Crystal record: Cs2Ga2Br3F3 (R3m)

Cs2Ga2Br3F3 was built from Cs2Tl2Br3F3 (R3m; itself made from CsTlF3 by substitution) by replacing Tl by Ga.

How was it computed?
We optimised the atoms and lattice with plane-wave LDA in Quantum ESPRESSO, keeping the symmetry. For comparison we relaxed it with the machine-learned potential PET-MAD-S 1.6.

Computing times, on virtual CPUs of a shared server
Method | k-points | One run
LDA (Quantum ESPRESSO) | 4×4×4 | 2.4 min on 2 CPUs
PET-MAD-S 1.6 | n/a | under 1 s on 1 CPU
One run is the wall time to compute the 10-atom cell from scratch, at fixed geometry with those k-points, plus any analysis of its bands, orbitals and charges, which differs between methods.

A machine-learned potential finds that this structure, once disturbed, distorts and gains at least 34 meV per atom. The formation energy's elemental references include the Br2 molecule.

Where are the atoms?
The crystal is trigonal (R3m). Its primitive cell in fractional coordinates:
a, b, c = 6.873, 6.873, 6.873 Å; α, β, γ = 61.95°, 61.95°, 61.95°
F 0.7912 0.7912 0.1746
F 0.7912 0.1746 0.7912
F 0.1746 0.7912 0.7912
Br 0.2403 0.7455 0.2403
Br 0.7455 0.2403 0.2403
Br 0.2403 0.2403 0.7455
Cs 0.2444 0.2444 0.2444
Cs 0.7634 0.7634 0.7634
Ga 0.5289 0.5289 0.5289
Ga 0.9802 0.9802 0.9802

Ga has 3 Br at 2.56 to 2.87 and 3 F at 1.87 to 2.69 Å.

What is known of its stability?
At 0 K, PET-MAD-S 1.6 finds it unstable, with imaginary vibration at the zone centre (down to 40i cm⁻¹).

What does the calculation predict?
Method | Band gap (eV) | Formation energy (eV/atom) | Volume per atom (Å³)
LDA | 2.65 | −2.038 | 23.96
PET-MAD-S 1.6 | n/a | −2.050 | 27.86

In LDA the gap is indirect; the valence edge is mainly Br p; the conduction edge is mainly Ga p and Ga s.